Relaxed structures: Ti3PdNi2

Films of Ti3PdNi2 were cut with (110) or (101) faces. Each has the bulk's composition, and bare surfaces. Indices refer to the conventional cell of the ordered crystal (P4/mmm). The in-plane lattice was held at the bulk's, and all atoms relaxed.

Ti3PdNi2 (P4/mmm), relaxed in PBEsol:
{"group": "P4/mmm", "cell": {"a": 2.79, "c": 10.523}, "sites": [["Ni", "2h", 0.5, 0.5, 0.1579], ["Pd", "1d", 0.5, 0.5, 0.5], ["Ti", "1a", 0, 0, 0], ["Ti", "2g", 0, 0, 0.3167]]}

Ti3PdNi2 (P4/mmm), relaxed in r2SCAN+rVV10:
{"group": "P4/mmm", "cell": {"a": 2.869, "c": 10.121}, "sites": [["Ni", "2h", 0.5, 0.5, 0.1486], ["Pd", "1d", 0.5, 0.5, 0.5], ["Ti", "1a", 0, 0, 0], ["Ti", "2g", 0, 0, 0.3139]]}

The (110) surface of Ti3PdNi2 (P4/mmm), 7.9 Å film, relaxed in r2SCAN:
24
Lattice="10.1397 0 0 0 4.0729 0 0 0 18.9192" pbc="T T F"
Ti 0 2.036 6.113
Ti 3.17 2.036 6.449
Ti 6.969 2.036 6.449
Ni 1.555 0 6.552
Pd 5.07 0 6.622
Ni 8.585 0 6.552
Ni 1.356 2.036 8.126
Ni 8.784 2.036 8.126
Ti 0 0 8.417
Ti 3.125 0 8.498
Ti 7.015 0 8.498
Pd 5.07 2.036 8.477
Pd 5.07 0 10.443
Ti 3.125 2.036 10.421
Ti 7.015 2.036 10.421
Ti 0 2.036 10.502
Ni 1.356 0 10.793
Ni 8.784 0 10.793
Pd 5.07 2.036 12.297
Ni 1.555 2.036 12.367
Ni 8.585 2.036 12.367
Ti 3.17 0 12.47
Ti 6.969 0 12.47
Ti 0 0 12.806

The (110) surface of Ti3PdNi2 (P4/mmm), 7.9 Å film, relaxed in PBEsol:
24
Lattice="10.5233 0 0 0 3.9461 0 0 0 18.9192" pbc="T T F"
Ti 0 1.973 6.243
Ti 3.273 1.973 6.538
Ti 7.25 1.973 6.538
Pd 5.262 0 6.617
Ni 1.621 0 6.679
Ni 8.902 0 6.679
Ti 0 0 8.405
Ni 1.433 1.973 8.388
Ni 9.091 1.973 8.388
Ti 3.301 0 8.526
Ti 7.222 0 8.526
Pd 5.262 1.973 8.461
Ti 3.301 1.973 10.393
Ti 7.222 1.973 10.393
Ni 1.433 0 10.531
Pd 5.262 0 10.458
Ni 9.091 0 10.531
Ti 0 1.973 10.515
Ni 1.621 1.973 12.24
Ni 8.902 1.973 12.24
Pd 5.262 1.973 12.302
Ti 3.273 0 12.381
Ti 7.25 0 12.381
Ti 0 0 12.676

The (110) surface of Ti3PdNi2 (P4/mmm), 7.9 Å film, relaxed in r2SCAN+rVV10:
24
Lattice="10.1205 0 0 0 4.0573 0 0 0 18.9192" pbc="T T F"
Ti 0 2.029 6.117
Ti 3.171 2.029 6.443
Ti 6.95 2.029 6.443
Ni 1.552 0 6.559
Pd 5.06 0 6.631
Ni 8.568 0 6.559
Ni 1.358 2.029 8.138
Ni 8.762 2.029 8.138
Ti 0 0 8.422
Ti 3.118 0 8.5
Ti 7.002 0 8.5
Pd 5.06 2.029 8.483
Pd 5.06 0 10.436
Ti 3.118 2.029 10.419
Ti 7.002 2.029 10.419
Ti 0 2.029 10.497
Ni 1.358 0 10.781
Ni 8.762 0 10.781
Pd 5.06 2.029 12.288
Ni 1.552 2.029 12.36
Ni 8.568 2.029 12.36
Ti 3.171 0 12.476
Ti 6.95 0 12.476
Ti 0 0 12.802

The (101) surface of Ti3PdNi2 (P4/mmm), 10.8 Å film, relaxed in r2SCAN:
24
Lattice="10.5392 0 0 0 2.88 0 0 0 22.9366" pbc="T T F"
Ni 1.438 1.44 6.453
Ti 6.82 0 6.803
Pd 4.559 1.44 7.265
Ti 10.133 0 7.359
Ti 2.438 0 8.11
Ni 8.164 1.44 8.272
Ti 6.024 0 9.102
Ni 0.835 1.44 9.511
Ti 9.337 0 10.044
Pd 3.596 1.44 10.025
Ni 7.468 1.44 10.969
Ti 1.725 0 11.353
Ti 5.351 0 11.583
Ni 10.147 1.44 11.967
Ti 8.279 0 12.893
Pd 3.481 1.44 12.911
Ni 6.242 1.44 13.425
Ti 1.053 0 13.834
Ni 9.452 1.44 14.665
Ti 4.638 0 14.827
Ti 7.483 0 15.578
Pd 2.518 1.44 15.672
Ti 0.256 0 16.134
Ni 5.638 1.44 16.483

The (101) surface of Ti3PdNi2 (P4/mmm), 10.8 Å film, relaxed in PBEsol:
24
Lattice="10.8869 0 0 0 2.7903 0 0 0 22.9366" pbc="T T F"
Ni 1.485 1.395 6.525
Ti 7.232 0 6.839
Pd 4.941 1.395 7.335
Ti 10.554 0 7.497
Ti 2.762 0 8.042
Ni 8.499 1.395 8.362
Ti 6.306 0 9.19
Ni 1.051 1.395 9.272
Ti 9.759 0 10.108
Pd 3.798 1.395 10.053
Ni 7.739 1.395 10.889
Ti 1.773 0 11.246
Ti 5.537 0 11.691
Ni 10.458 1.395 12.047
Ti 8.438 0 12.828
Pd 3.512 1.395 12.883
Ti 1.004 0 13.747
Ni 6.258 1.395 13.664
Ni 9.697 1.395 14.575
Ti 4.547 0 14.895
Ti 7.642 0 15.44
Pd 2.369 1.395 15.601
Ti 0.077 0 16.097
Ni 5.825 1.395 16.411

The (101) surface of Ti3PdNi2 (P4/mmm), 10.8 Å film, relaxed in r2SCAN+rVV10:
24
Lattice="10.5179 0 0 0 2.869 0 0 0 22.9366" pbc="T T F"
Ni 1.452 1.434 6.456
Ti 6.809 0 6.808
Pd 4.549 1.434 7.28
Ti 10.117 0 7.364
Ti 2.436 0 8.119
Ni 8.148 1.434 8.285
Ti 6.013 0 9.112
Ni 0.832 1.434 9.509
Ti 9.317 0 10.046
Pd 3.595 1.434 10.031
Ni 7.453 1.434 10.972
Ti 1.721 0 11.35
Ti 5.341 0 11.587
Ni 10.127 1.434 11.965
Ti 8.263 0 12.891
Pd 3.467 1.434 12.905
Ni 6.23 1.434 13.428
Ti 1.049 0 13.825
Ni 9.432 1.434 14.651
Ti 4.626 0 14.818
Ti 7.463 0 15.573
Pd 2.513 1.434 15.656
Ti 0.253 0 16.128
Ni 5.61 1.434 16.48
